Ca6SeTe2S3 (C2)

This crystal was derived from Ca6SeTe5 (C2/m) by replacing 60% of the Te by S in an ordered pattern.

The geometry is from r2SCAN (VASP, 450 eV cutoff) under symmetry constraints. Values from the hybrid HSE06 (VASP) and PBEsol (VASP) follow a separate relaxation.

Computing times, on virtual CPUs of a shared AMD EPYC server
Method | k-points | One run
r2SCAN (VASP) | 4×4×4 | not given
r2SCAN (GPAW) | 4×4×4 | 14 min on 6 CPUs
PBEsol (VASP) | 4×4×4 | not given
GLLB-SC (GPAW) | 4×4×4 | 20 min on 2 CPUs
M06-SX (VASP) | 2×2×2 | not given
HSE06 (VASP) | 2×2×2 | not given
One run is the wall time to compute the 12-atom cell from scratch, at fixed geometry with those k-points, plus any analysis of its bands, orbitals and charges, which differs between methods. Semilocal runs correct the energies, forces and stresses of HSE06 (VASP) for a coarse k-mesh, and a single run's time leaves them out.

Spin-orbit coupling is left out of the properties listed below, though the crystal holds Te. The formation energy's elemental references include the S8 molecule. The HSE06 k-mesh is coarse, which can put its gap about 0.05 eV off.

The crystal is monoclinic, C2 (No. 5), with a = 7.353 Å, b = 12.695 Å, c = 7.351 Å, β = 110.3°. Its sites are Ca 4c (0.255, 0.4828, 0.247), 4c (0.246, 0.8474, 0.248), 4c (0.245, 0.1699, 0.246); Se 2b (0, 0.5030, 1/2); S 2a (0, 0.0006, 0), 2a (0, 0.3323, 0), 2b (0, 0.8321, 1/2); Te 2a (0, 0.6652, 0), 2b (0, 0.1665, 1/2).

Property | r2SCAN | HSE06 | PBEsol
Band gap (eV) | 2.04 | 2.50 | 1.42
Formation energy (eV/atom) | −2.201 | −2.077 | −1.943
Volume per atom (Å³) | 26.82 | 26.78 | 25.83
Bulk modulus (GPa) | 50 | n/a | 51
Harmonic-mean hole mass (m_e) | 0.43 | n/a | n/a
Shear modulus (GPa) | 34 | n/a | 33

In r2SCAN the gap is indirect; the valence edge is mainly Te p; the conduction edge is mainly Ca d. GLLB-SC in the program GPAW disagrees on the band gap, giving 3.38 eV.

At 0 K, SOGGA11 in the program VASP finds no imaginary vibration at the zone centre. Its r2SCAN energy of mixing from Ca6SeTe5 and Ca6SeS5 in the C2/m structure is +49 meV/atom.